Relaxed structures: Ge2Si

In Ge2Si, one Si atom in 12 was replaced by Al, P or Mn. All runs used one cell of 36 atoms, in which the atoms and the lattice relaxed.

Ge2Si (P31m), relaxed in r2SCAN (VASP):
{"group": "P31m", "cell": {"a": 6.818, "c": 6.493}, "sites": [["Ge", "1a", 0, 0, 0.3104], ["Ge", "1a", 0, 0, 0.6891], ["Ge", "3c", 0, 0.6595, 0.1901], ["Ge", "3c", 0, 0.6596, 0.8101], ["Si", "2b", "1/3", "2/3", 0.3177], ["Si", "2b", "1/3", "2/3", 0.6823]]}

Ge2Si (P31m), relaxed in PBEsol (GPAW):
{"group": "P31m", "cell": {"a": 6.834, "c": 6.494}, "sites": [["Ge", "1a", 0, 0, 0.3103], ["Ge", "1a", 0, 0, 0.6894], ["Ge", "3c", 0, 0.6596, 0.1903], ["Ge", "3c", 0, 0.6597, 0.8098], ["Si", "2b", "1/3", "2/3", 0.3178], ["Si", "2b", "1/3", "2/3", 0.6821]]}

Al substituting for Si in Ge2Si (P31m), 1 in 12, relaxed in r2SCAN (VASP):
{"group": "R3", "cell": {"a": 11.828, "c": 19.534}, "sites": [["Al", "3a", 0, 0, 0.8935], ["Ge", "9b", 0, 0.6649, 0.5634], ["Ge", "9b", 0.0007, 0.6681, 0.7708], ["Ge", "9b", 0.1061, 0.2198, 0.7282], ["Ge", "9b", 0.1067, 0.2203, 0.3968], ["Ge", "9b", 0.1071, 0.2205, 0.2701], ["Ge", "9b", 0.1072, 0.2223, 0.9383], ["Ge", "9b", 0.1073, 0.2216, 0.6022], ["Ge", "9b", 0.1075, 0.2219, 0.0638], ["Si", "3a", 0, 0, 0.1056], ["Si", "3a", 0, 0, 0.2274], ["Si", "3a", 0, 0, 0.4392], ["Si", "3a", 0, 0, 0.5608], ["Si", "3a", 0, 0, 0.7693], ["Si", "9b", 0.0004, 0.3328, 0.7732], ["Si", "9b", 0.0018, 0.334, 0.8945]]}

Al substituting for Si in Ge2Si (P31m), 1 in 12, relaxed in PBEsol (GPAW):
{"group": "R3", "cell": {"a": 11.853, "c": 19.544}, "sites": [["Al", "3a", 0, 0, 0.8931], ["Ge", "9b", 0.0005, 0.668, 0.7708], ["Ge", "9b", 0.002, 0.6687, 0.8969], ["Ge", "9b", 0.1064, 0.22, 0.7282], ["Ge", "9b", 0.1067, 0.2203, 0.3968], ["Ge", "9b", 0.1071, 0.2221, 0.9384], ["Ge", "9b", 0.1071, 0.2205, 0.2701], ["Ge", "9b", 0.1074, 0.2219, 0.064], ["Ge", "9b", 0.1075, 0.2217, 0.6021], ["Si", "3a", 0, 0, 0.1057], ["Si", "3a", 0, 0, 0.2273], ["Si", "3a", 0, 0, 0.4393], ["Si", "3a", 0, 0, 0.5608], ["Si", "3a", 0, 0, 0.769], ["Si", "9b", 0.0004, 0.3326, 0.7732], ["Si", "9b", 0.0018, 0.3339, 0.8944]]}

P substituting for Si in Ge2Si (P31m), 1 in 12, relaxed in r2SCAN (VASP):
{"group": "R3", "cell": {"a": 11.836, "c": 19.402}, "sites": [["Ge", "9b", 0, 0.6684, 0.563], ["Ge", "9b", 0.0001, 0.6677, 0.4361], ["Ge", "9b", 0.1052, 0.2188, 0.3964], ["Ge", "9b", 0.1055, 0.2189, 0.2697], ["Ge", "9b", 0.1055, 0.2184, 0.6045], ["Ge", "9b", 0.1056, 0.2189, 0.0632], ["Ge", "9b", 0.1059, 0.2195, 0.732], ["Ge", "9b", 0.1078, 0.2227, 0.936], ["P", "3a", 0, 0, 0.8944], ["Si", "3a", 0, 0, 0.1053], ["Si", "3a", 0, 0, 0.2266], ["Si", "3a", 0, 0, 0.4392], ["Si", "3a", 0, 0, 0.5608], ["Si", "3a", 0, 0, 0.7743], ["Si", "9b", 0.0001, 0.3316, 0.5602], ["Si", "9b", 0.0008, 0.334, 0.1054]]}

P substituting for Si in Ge2Si (P31m), 1 in 12, relaxed in PBEsol (GPAW):
{"group": "R3", "cell": {"a": 11.864, "c": 19.405}, "sites": [["Ge", "9b", 0.0002, 0.6679, 0.4359], ["Ge", "9b", 0.0021, 0.6668, 0.2297], ["Ge", "9b", 0.1052, 0.2188, 0.3964], ["Ge", "9b", 0.1054, 0.2187, 0.2696], ["Ge", "9b", 0.1055, 0.2182, 0.6047], ["Ge", "9b", 0.1058, 0.219, 0.0631], ["Ge", "9b", 0.1059, 0.2195, 0.7323], ["Ge", "9b", 0.1079, 0.2227, 0.9357], ["P", "3a", 0, 0, 0.8948], ["Si", "3a", 0, 0, 0.1051], ["Si", "3a", 0, 0, 0.2264], ["Si", "3a", 0, 0, 0.4393], ["Si", "3a", 0, 0, 0.5608], ["Si", "3a", 0, 0, 0.7748], ["Si", "9b", 0.0002, 0.3315, 0.5601], ["Si", "9b", 0.001, 0.3341, 0.1054]]}

Mn substituting for Si in Ge2Si (P31m), 1 in 12, spin-polarized, relaxed in r2SCAN (VASP):
{"group": "R3", "cell": {"a": 11.814, "c": 19.581}, "sites": [["Ge", "9b", 0.0003, 0.6683, 0.7707], ["Ge", "9b", 0.0008, 0.6653, 0.563], ["Ge", "9b", 0.1062, 0.2198, 0.7279], ["Ge", "9b", 0.1065, 0.2202, 0.2704], ["Ge", "9b", 0.1066, 0.2202, 0.3968], ["Ge", "9b", 0.1066, 0.2212, 0.9395], ["Ge", "9b", 0.1072, 0.2214, 0.602], ["Ge", "9b", 0.1074, 0.2219, 0.0646], ["Mn", "3a", 0, 0, 0.8913], ["Si", "3a", 0, 0, 0.1061], ["Si", "3a", 0, 0, 0.2274], ["Si", "3a", 0, 0, 0.4394], ["Si", "3a", 0, 0, 0.5606], ["Si", "3a", 0, 0, 0.7685], ["Si", "9b", 0.0002, 0.3321, 0.7732], ["Si", "9b", 0.0005, 0.335, 0.5607]]}

Mn substituting for Si in Ge2Si (P31m), 1 in 12, spin-polarized, relaxed in PBEsol (GPAW):
{"group": "R3", "cell": {"a": 11.839, "c": 19.51}, "sites": [["Ge", "9b", 0.0004, 0.6669, 0.437], ["Ge", "9b", 0.0006, 0.668, 0.8965], ["Ge", "9b", 0.1049, 0.2179, 0.9369], ["Ge", "9b", 0.1063, 0.2198, 0.3968], ["Ge", "9b", 0.1063, 0.2196, 0.2702], ["Ge", "9b", 0.1066, 0.2198, 0.7298], ["Ge", "9b", 0.1069, 0.221, 0.0634], ["Ge", "9b", 0.1069, 0.2205, 0.6029], ["Mn", "3a", 0, 0, 0.8928], ["Si", "3a", 0, 0, 0.1054], ["Si", "3a", 0, 0, 0.2269], ["Si", "3a", 0, 0, 0.4395], ["Si", "3a", 0, 0, 0.561], ["Si", "3a", 0, 0, 0.7727], ["Si", "9b", 0.0002, 0.3339, 0.5607], ["Si", "9b", 0.0006, 0.3339, 0.4395]]}
